Trigonal Bi8TeSe3 from first principles

The starting structure is that of Bi2Se (P-3m1), with 1/4 of the Se replaced by Te in one ordered arrangement.

How was it computed?
The geometry is from rVV10 (VASP, 450 eV cutoff) under symmetry constraints. Values from LDA (our DFT code) follow a separate relaxation.

Computing times, on virtual CPUs of a shared Intel Xeon (Granite Rapids) server
Method | k-points | One run
rVV10 (VASP) | 8×8×1 | not given
LDA (our DFT code) | 8×8×1 | 44 s on 1 CPU
r2SCAN (our DFT code) | 8×8×1 | 62 s on 1 CPU
One run is the wall time to compute the 12-atom cell from scratch, at fixed geometry with those k-points, plus any analysis of its bands, orbitals and charges, which differs between methods.

The density of states is a broadened average over interpolated bands, and can be 20% or more from the value at the Fermi level itself. The geometry comes from the rVV10 functional, which tends to make lattice constants too large, by up to about 3%.

Where are the atoms?
The crystal is trigonal (P3m1). Its primitive cell in POSCAR format:
Bi8TeSe3
1.0
2.1693 -3.7574 0
-4.3386 0 0
0 0 -24.685
Se Te Bi
3 1 8
Direct
0.6667 0.3333 0.2238
0.3333 0.6667 0.6294
0.3333 0.6667 0.362
0 0 0.7779
0.6667 0.3333 0.4576
0 0 0.5345
0.6667 0.3333 0.6972
0 0 0.2943
0.6667 0.3333 0.9534
0 0 0.058
0.3333 0.6667 0.8777
0.3333 0.6667 0.1343

What does the calculation predict?
Property | Method and value
Formation energy (eV/atom) | rVV10 gives −0.142, LDA gives −0.137
Volume per atom (Å³) | rVV10 gives 33.53, LDA gives 30.08
Density of states within 0.4 eV of E_F (states/eV per atom) | rVV10 gives 0.51, LDA gives 0.44

It has no band gap in rVV10, and the states at the Fermi level are mainly Bi p and Se p.